Relaxed structures: Ti5Ga2Sn

One point defect at a time was put into Ti5Ga2Sn: Ti vacancy (site 1 of 3); Sn-on-Ti antisite (site 3 of 3); Sn vacancy. The perfect cell has 32 atoms. Its lattice was held, and the atoms relaxed.

Ti5Ga2Sn (Fmmm), relaxed in PBEsol:
{"group": "Fmmm", "cell": {"a": 9.648, "b": 9.659, "c": 11.508}, "sites": [["Ga", "8g", 0.1401, 0, 0.5], ["Ga", "8h", 0, 0.1401, 0], ["Sn", "8f", 0.25, 0.25, 0.25], ["Ti", "8e", 0.25, 0.25, 0], ["Ti", "16m", 0, 0.1553, 0.3472], ["Ti", "16n", 0.1558, 0, 0.1523]]}

A neutral Ti vacancy (site 1 of 3) in Ti5Ga2Sn (Fmmm), 32-atom cell, relaxed in PBEsol:
{"group": "C2/m", "cell": {"a": 9.659, "b": 11.508, "c": 9.648, "beta": 90.0}, "sites": [["Ga", "4i", 0.11, 0, 0.2409], ["Ga", "4i", 0.1103, 0.5, 0.7504], ["Ga", "4i", 0.2417, 0, 0.8976], ["Ga", "4i", 0.2486, 0.5, 0.3918], ["Sn", "4g", 0, 0.2437, 0], ["Sn", "4h", 0, 0.251, 0.5], ["Ti", "2b", 0, 0.5, 0], ["Ti", "2c", 0, 0, 0.5], ["Ti", "2d", 0, 0.5, 0.5], ["Ti", "8j", 0.0929, 0.3479, 0.2471], ["Ti", "8j", 0.0941, 0.1508, 0.7469], ["Ti", "8j", 0.2441, 0.34, 0.8999], ["Ti", "8j", 0.2494, 0.1533, 0.4021]]}

A neutral Sn-on-Ti antisite (site 3 of 3) in Ti5Ga2Sn (Fmmm), 32-atom cell, relaxed in PBEsol:
32
Lattice="-3.4149 -3.4149 -5.7542 -3.4149 -3.4149 5.7542 -6.8222 6.8222 0" pbc="T T T"
Ti -6.827 -0.012 -5.723
Ti -4.44 -0.99 -3.973
Ti -9.179 1.196 -4.008
Sn -3.43 -3.37 -2.863
Sn -6.789 0.116 -2.825
Ti -9.154 -1.091 -1.865
Ti -5.804 -2.341 -1.784
Ti -11.311 1.066 -1.789
Ti -2.35 -1.065 -1.739
Ti -7.894 2.374 -1.72
Ti -4.5 1.085 -1.603
Ga -7.797 -2.448 -0.054
Ga -4.374 -1.084 -0.072
Ga -11.148 -0.952 -0.056
Ga -9.293 0.904 -0.056
Ga -2.331 0.959 -0.072
Ga -5.876 -4.368 -0.027
Ti -13.611 -0.035 0.009
Ti -6.817 -0.003 0.031
Ti -10.21 3.366 0.009
Ga -7.778 4.363 -0.013
Ga -5.926 2.512 0.127
Ti -9.164 -1.08 1.709
Ti -2.272 -1.143 1.706
Ti -11.294 1.049 1.748
Ti -8.026 2.35 1.746
Ti -5.84 -2.39 1.782
Sn -4.315 0.9 1.796
Sn -3.46 -3.4 2.891
Sn -6.945 -0.041 2.929
Ti -4.489 -1.026 3.97
Ti -9.204 1.064 4.034

A neutral Sn vacancy in Ti5Ga2Sn (Fmmm), 32-atom cell, relaxed in PBEsol:
{"group": "C222", "cell": {"a": 9.659, "b": 11.508, "c": 9.648}, "sites": [["Ga", "4k", 0.25, 0.25, 0.1098], ["Ga", "4k", 0.25, 0.25, 0.4053], ["Ga", "8l", 0.1079, 0.2531, 0.7386], ["Sn", "2a", 0, 0, 0], ["Sn", "2b", 0, 0.5, 0], ["Sn", "2d", 0, 0, 0.5], ["Ti", "4g", 0, 0.2496, 0], ["Ti", "4h", 0, 0.354, 0.5], ["Ti", "8l", 0.0927, 0.0979, 0.2492], ["Ti", "8l", 0.0978, 0.4066, 0.2493], ["Ti", "8l", 0.2473, 0.0995, 0.9008], ["Ti", "8l", 0.2497, 0.081, 0.6035]]}
